Cubic Hf12IrPt3 from first principles

This crystal was modelled from Ti3Pt (Pm-3n) by replacing Ti by Hf, then replacing 25% of the Pt by Ir in an ordered pattern.

How was it computed?
We optimised the atoms and lattice with plane-wave r2SCAN in VASP, keeping the symmetry. For comparison we relaxed it with PBEsol (VASP) and the machine-learned potential PET-MAD-S 1.6.

Computing times, on virtual CPUs of a shared Intel Xeon server
Method | k-points | One run
r2SCAN (VASP) | 6×6×6 | not given
r2SCAN (GPAW) | 6×6×6 | 24 min on 8 CPUs
PBEsol (VASP) | 6×6×6 | not given
r2SCAN-L (VASP) | 6×6×6 | not given
PET-MAD-S 1.6 | n/a | under 1 s on 1 CPU
One run is the wall time to compute the 16-atom cell from scratch, at fixed geometry with those k-points, plus any analysis of its bands, orbitals and charges, which differs between methods.

The density of states is a broadened average over interpolated bands, and can be 20% or more from the value at the Fermi level itself.

Where are the atoms?
data_Hf12IrPt3
_symmetry_space_group_name_H-M 'Fm-3'
_symmetry_Int_Tables_number 202
_cell_length_a 10.723
_cell_length_b 10.723
_cell_length_c 10.723
_cell_angle_alpha 90
_cell_angle_beta 90
_cell_angle_gamma 90
loop_
_atom_site_label
_atom_site_fract_x
_atom_site_fract_y
_atom_site_fract_z
Hf1 0 0.2482 0.1248
Ir1 0 0 0
Pt1 0 0 0.5
Pt2 0.25 0.25 0.25

What does the calculation predict?
Property | r2SCAN | PBEsol | PET-MAD-S 1.6
Formation energy (eV/atom) | −0.554 | −0.536 | −0.535
Volume per atom (Å³) | 19.27 | 18.83 | 19.41
Bulk modulus (GPa) | n/a | n/a | 127
Density of states within 0.4 eV of E_F (states/eV per atom) | 1.01 | 1.04 | n/a

It has no band gap in r2SCAN, and the states at the Fermi level are mainly Hf d.

What is known of its stability?
At 0 K, PET-MAD-S 1.6 finds no imaginary vibration at the zone centre.